Relaxed structures: W3MoS4Se4

In W3MoS4Se4, one S atom in 12 (site 3 of 4) was replaced by As or Bi. All runs used one cell of 36 atoms, in which the atoms and the lattice relaxed.

W3MoS4Se4 (P3m1), relaxed in PBE+D3(BJ) (VASP):
{"group": "P3m1", "cell": {"a": 3.213, "c": 24.922}, "sites": [["Mo", "1a", 0, 0, 0.8729], ["S", "1a", 0, 0, 0.0601], ["S", "1a", 0, 0, 0.5608], ["S", "1a", 0, 0, 0.6855], ["S", "1b", "1/3", "2/3", 0.4438], ["Se", "1a", 0, 0, 0.1911], ["Se", "1b", "1/3", "2/3", 0.3128], ["Se", "1b", "1/3", "2/3", 0.8048], ["Se", "1b", "1/3", "2/3", 0.9411], ["W", "1a", 0, 0, 0.3819], ["W", "1b", "1/3", "2/3", 0.122], ["W", "1b", "1/3", "2/3", 0.6232]]}

As substituting for S (site 3 of 4) in W3MoS4Se4 (P3m1), 1 in 12, relaxed in PBE+D3(BJ) (VASP):
{"group": "P31m", "cell": {"a": 5.586, "c": 24.72}, "sites": [["As", "1a", 0, 0, 0.6926], ["Mo", "1a", 0, 0, 0.871], ["Mo", "2b", "1/3", "2/3", 0.8708], ["S", "1a", 0, 0, 0.0593], ["S", "1a", 0, 0, 0.5623], ["S", "2b", "1/3", "2/3", 0.0593], ["S", "2b", "1/3", "2/3", 0.5606], ["S", "2b", "1/3", "2/3", 0.6856], ["S", "3c", 0, 0.6669, 0.4454], ["Se", "1a", 0, 0, 0.191], ["Se", "2b", "1/3", "2/3", 0.191], ["Se", "3c", 0, 0.6664, 0.9395], ["Se", "3c", 0, 0.6666, 0.3138], ["Se", "3c", 0, 0.668, 0.8025], ["W", "1a", 0, 0, 0.3832], ["W", "2b", "1/3", "2/3", 0.3833], ["W", "3c", 0, 0.6635, 0.6236], ["W", "3c", 0, 0.6667, 0.1215]]}

Bi substituting for S (site 3 of 4) in W3MoS4Se4 (P3m1), 1 in 12, spin-polarized, relaxed in PBE+D3(BJ) (VASP):
{"group": "P31m", "cell": {"a": 5.582, "c": 25.312}, "sites": [["Bi", "1a", 0, 0, 0.7002], ["Mo", "1a", 0, 0, 0.8785], ["Mo", "2b", "1/3", "2/3", 0.8794], ["S", "1a", 0, 0, 0.0632], ["S", "1a", 0, 0, 0.5561], ["S", "2b", "1/3", "2/3", 0.0632], ["S", "2b", "1/3", "2/3", 0.5526], ["S", "2b", "1/3", "2/3", 0.6759], ["S", "3c", 0, 0.667, 0.4404], ["Se", "1a", 0, 0, 0.1919], ["Se", "2b", "1/3", "2/3", 0.1919], ["Se", "3c", 0, 0.6637, 0.812], ["Se", "3c", 0, 0.6666, 0.3118], ["Se", "3c", 0, 0.6678, 0.9461], ["W", "1a", 0, 0, 0.3796], ["W", "2b", "1/3", "2/3", 0.3797], ["W", "3c", 0, 0.6603, 0.6142], ["W", "3c", 0, 0.6667, 0.124]]}
